Cubic AuZnP from first principles

AuZnP was built from AuZnSb (F-43m) by replacing Sb by P.

We optimised the atoms and lattice with plane-wave r2SCAN in VASP, keeping the symmetry. We then ran RPA@r2SCAN (VASP) on the result. For comparison we relaxed it with the hybrid HSE06 (VASP) and the machine-learned potential PET-OMat-S.

Computing times, on virtual CPUs of a shared Intel Xeon server
Method | k-points | One run
r2SCAN (VASP) | 9×9×9 | not given
r2SCAN (GPAW) | 9×9×9 | 52 s on 2 CPUs
r2SCAN+D3(BJ) (GPAW) | 9×9×9 | 67 s on 2 CPUs
HSE06 (VASP) | 8×8×8 | not given
RPA@r2SCAN (VASP) | n/a | not given
PET-OMat-S | n/a | under 1 s on 1 CPU
One run is the wall time to compute the 3-atom cell from scratch, at fixed geometry with those k-points, plus any analysis of its bands, orbitals and charges, which differs between methods. HSE06 (VASP) takes its exact exchange from every second k-point along each axis. The RPA's time for a cell covers about twenty starts of its program, on the primitive cell and several k-meshes, which count as one run.

A machine-learned potential finds that this structure, once disturbed, distorts and gains at least 228 meV per atom. The formation energy's elemental references include orthorhombic P. The RPA's numerical error is about 5 meV per atom in a crystal with a clear gap and 15 in one without, or at times three times that, so it doesn't resolve smaller differences. The Fermi velocity is from interpolated bands, which at times puts it 10 to 20% too low. HSE06 tends to make a metal's bands too wide and its moments too large, so a GGA is often nearer to measurement. The density of states is a broadened average over interpolated bands, and can be 20% or more from the value at the Fermi level itself.

The crystal is cubic (F-43m). Its primitive cell in POSCAR format:
AuZnP
1.0
0 2.9923 2.9923
2.9923 0 2.9923
2.9923 2.9923 0
Zn P Au
1 1 1
Direct
0.75 0.75 0.75
0.25 0.25 0.25
0 0 0

Method | Formation energy (eV/atom) | Volume per atom (Å³) | Density of states at E_F (states/eV per atom) | Mean Fermi velocity (10⁵ m/s)
r2SCAN | 0.056 | 17.86 | 0.23 | 6.6
HSE06 | 0.070 | 17.87 | 0.17 | 8.1
RPA@r2SCAN | 0.090 | n/a | n/a | n/a
PET-OMat-S | 0.049 | 18.28 | n/a | n/a

It has no band gap in r2SCAN. It has none in HSE06 either.

At 0 K, PET-OMat-S finds it unstable against strain. In r2SCAN it is unstable against its elements.